Relaxed structures: SiS2

In SiS2, one Si atom in 12 was replaced by V or Se. All runs used one cell of 36 atoms, in which the atoms and the lattice relaxed.

V substituting for Si in SiS2 (P21/c), 1 in 12, spin-polarized, relaxed in r2SCAN+D3(BJ):
36
Lattice="7.7027 0.015 -5.8037 1.4497 -7.7214 -5.7168 -4.7651 7.72 -5.638" pbc="T T T"
Si 4.255 2.818 -13.57
Si 2.312 -1.023 -12.108
S 1.522 0.863 -11.495
S 1.295 -2.747 -11.387
S 4.302 -0.82 -11.366
S 4.496 2.823 -11.447
S 1.326 4.952 -11.364
S -1.91 -0.88 -11.322
Si 3.512 1.068 -10.754
V -2.694 1.068 -10.643
Si 1.591 -2.792 -9.272
Si 1.582 4.925 -9.245
S 3.818 -6.62 -8.678
S 0.825 -4.686 -8.651
S 7.031 -4.673 -8.682
S 3.605 -2.98 -8.609
S 6.862 -1.072 -8.602
S 3.78 1.092 -8.636
S 0.787 3.037 -8.637
S 0.571 -1.087 -8.507
S 3.574 4.719 -8.507
S 0.584 6.656 -8.513
S -2.517 1.013 -8.429
S -2.616 4.652 -8.445
Si 2.839 -4.869 -7.968
Si 2.783 2.825 -7.914
Si 7.102 -1.043 -6.473
Si 0.859 -1.061 -6.387
S 3.133 -4.915 -5.866
S 6.277 0.83 -5.89
S 0.069 0.827 -5.776
S 3.06 2.778 -5.798
S 2.859 -0.851 -5.678
S -0.126 -2.797 -5.641
Si 2.072 1.039 -5.073
Si 0.151 -2.826 -3.519

V substituting for Si in SiS2 (P21/c), 1 in 12, spin-polarized, relaxed in rVV10:
36
Lattice="7.6801 0.0152 -5.8685 1.4526 -7.7871 -5.7709 -4.7328 7.7828 -5.6768" pbc="T T T"
Si 4.284 2.84 -13.688
Si 2.311 -1.033 -12.23
S 1.523 0.875 -11.595
S 1.283 -2.782 -11.507
S 4.326 -0.835 -11.475
S 4.531 2.856 -11.54
S 1.312 4.977 -11.481
S -1.862 -0.893 -11.423
Si 3.538 1.077 -10.842
V -2.65 1.066 -10.722
Si 1.583 -2.815 -9.367
Si 1.576 4.963 -9.339
S 7 -4.717 -8.77
S 3.84 -6.688 -8.74
S 0.815 -4.73 -8.724
S 3.621 -3.001 -8.69
S 6.82 -1.07 -8.711
S 3.812 1.089 -8.699
S 0.782 3.053 -8.706
S 0.555 -1.082 -8.602
S 3.593 4.762 -8.589
S 0.572 6.722 -8.605
S -2.46 1.01 -8.491
S -2.567 4.696 -8.52
Si 2.852 -4.911 -8.026
Si 2.804 2.846 -7.973
Si 7.065 -1.054 -6.556
Si 0.848 -1.069 -6.458
S 6.243 0.842 -5.95
S 3.143 -4.951 -5.897
S 0.059 0.842 -5.825
S 3.088 2.811 -5.833
S -0.144 -2.832 -5.713
S 2.872 -0.864 -5.733
Si 2.087 1.049 -5.106
Si 0.141 -2.849 -3.566

Se substituting for Si in SiS2 (P21/c), 1 in 12, relaxed in r2SCAN+D3(BJ):
36
Lattice="7.4758 0.0127 -5.5554 1.1871 -7.8736 -5.7672 -4.9328 7.7607 -5.8004" pbc="T T T"
S 1.655 -1.09 -14.229
Si 1.926 -1.052 -12.098
S 1.138 0.834 -11.481
S 0.899 -2.778 -11.387
S -2.671 -0.807 -11.388
S 3.909 -0.861 -11.338
S 4.143 2.788 -11.341
S 0.945 4.89 -11.285
Si 3.122 1.028 -10.714
Se -3.518 1.143 -10.711
Si 1.241 -2.904 -9.277
Si 1.324 4.962 -9.182
S 0.413 -4.797 -8.724
S 3.248 -3.192 -8.595
S 3.378 1.041 -8.6
S -2.349 1.139 -8.594
S 6.944 -4.91 -8.497
S 0.301 -1.174 -8.485
S 0.478 3.112 -8.542
S -2.83 4.724 -8.549
S 3.318 4.691 -8.462
S 6.504 -1.277 -8.434
Si 2.401 -5.067 -8.011
Si -3.476 2.777 -7.906
Si 2.475 2.82 -7.863
Si 0.643 -1.152 -6.374
Si 6.613 -1.051 -6.32
S 5.611 0.727 -6.026
S 2.778 -5.049 -5.905
S -0.165 0.729 -5.752
S 2.64 -0.906 -5.672
S 2.763 2.757 -5.749
S -0.249 -2.941 -5.649
Si 1.836 0.973 -5.051
Si 0.122 -2.974 -3.538
S 2.154 1.031 -2.931

Se substituting for Si in SiS2 (P21/c), 1 in 12, relaxed in rVV10:
36
Lattice="7.5418 0.0265 -5.6986 1.2659 -7.8686 -5.8043 -4.8592 7.797 -5.8114" pbc="T T T"
S 1.771 -1.058 -14.404
Si 2.033 -1.038 -12.247
S 1.249 0.872 -11.61
S 0.978 -2.775 -11.523
S 4.045 -0.853 -11.481
S -2.457 -0.782 -11.495
S 4.288 2.845 -11.45
S 1.083 4.899 -11.455
Si 3.257 1.056 -10.829
Se -3.306 1.215 -10.78
Si 1.339 -2.875 -9.388
Si 1.415 4.987 -9.318
S 3.541 -6.809 -8.758
S 0.559 -4.796 -8.774
S 7.013 -4.907 -8.67
S 3.388 -3.107 -8.733
S 3.523 1.046 -8.692
S 0.574 3.109 -8.667
S 6.561 -1.229 -8.612
S 0.358 -1.137 -8.587
S -2.261 1.137 -8.56
S 3.43 4.741 -8.563
S -2.731 4.775 -8.566
Si 2.591 -5.005 -8.066
Si 2.592 2.84 -7.951
Si -3.391 2.813 -7.897
Si 6.69 -1.05 -6.47
Si 0.696 -1.139 -6.448
S 5.654 0.724 -6.088
S 2.994 -4.949 -5.954
S -0.105 0.761 -5.788
S 2.867 2.801 -5.812
S -0.219 -2.947 -5.717
S 2.721 -0.909 -5.736
Si 1.929 0.998 -5.093
Si 0.129 -2.96 -3.579
